Trigonal SrPbCd2O2S2 from first principles

SrPbCd2O2S2 was derived from SrPbZn2O2S2 (P3m1) by replacing Zn by Cd.

r2SCAN+rVV10: meta-GGA DFT (our DFT code), gave the structure
HSE06: hybrid DFT (VASP), at the r2SCAN+rVV10 geometry
rVV10: plane-wave DFT (our DFT code), relaxed for itself

Computing times, on virtual CPUs of a shared AMD EPYC server
Method | k-points | One run
r2SCAN+rVV10 (our DFT code) | 12×12×3 | 1.6 min on 1 CPU
rVV10 (our DFT code) | 12×12×3 | 77 s on 1 CPU
r2SCAN+rVV10 (VASP) | 12×12×3 | not given
mBEEF (VASP) | 12×12×3 | not given
HSE03 (our DFT code) | 7×7×2 | 76 s on 2 CPUs
HSE06 (VASP) | 7×7×2 | not given
HSE06+BSE (VASP) | 9×9×3 | not given
One run is the wall time to compute the 8-atom cell from scratch, at fixed geometry with those k-points, plus any analysis of its bands, orbitals and charges, which differs between methods. The time of a method with +BSE in its name includes its semilocal bands and screening, but not the run whose gap it borrows.

Spin-orbit coupling is left out of the properties listed below, though the crystal holds Pb. The formation energy's elemental references include the S8 molecule.

{"space_group": "P3m1 (No. 156)", "abc_angstrom": [3.982, 3.982, 12.433], "angles": [90, 90, 120], "sites": [["O", "1a", 0, 0, 0.0563], ["O", "1a", 0, 0, 0.5604], ["S", "1b", 0.3333, 0.6667, 0.3145], ["S", "1c", 0.6667, 0.3333, 0.8201], ["Cd", "1a", 0, 0, 0.227], ["Cd", "1a", 0, 0, 0.7322], ["Sr", "1b", 0.3333, 0.6667, 0.9962], ["Pb", "1c", 0.6667, 0.3333, 0.4926]]}

Sr has 3 O at 2.42 Å; Cd has 1 O at 2.12 to 2.14 and 3 S at 2.54 to 2.55 Å; Pb has 3 O at 2.45 Å.

Property | Method and value
Band gap (eV) | r2SCAN+rVV10 gives 2.14, HSE06 gives 2.77, rVV10 gives 1.66
Formation energy (eV/atom) | r2SCAN+rVV10 gives −1.467, rVV10 gives −1.399
Volume per atom (Å³) | r2SCAN+rVV10 gives 21.34, rVV10 gives 22.22
Bulk modulus (GPa) | rVV10 gives 62
Harmonic-mean electron mass (m_e) | r2SCAN+rVV10 gives 0.317, rVV10 gives 0.289

In r2SCAN+rVV10 the gap is indirect. Excitons were added by the Bethe-Salpeter equation (HSE06+BSE, in VASP), on r2SCAN bands moved rigidly to the gap of HSE06. The equation's k-mesh and limited bands can put its refractive index 5% off, or 10% near the absorption edge. HSE06's gap is often 1 to 3 eV too narrow in a wide-gap crystal, and about 1 eV in a thin film, which puts the excitons too low by as much, and an index up to 15% too high. In HSE06+BSE, the mean refractive index at 589 nm is 2.75.

At 0 K, r2SCAN+rVV10 finds no imaginary vibration at the zone centre.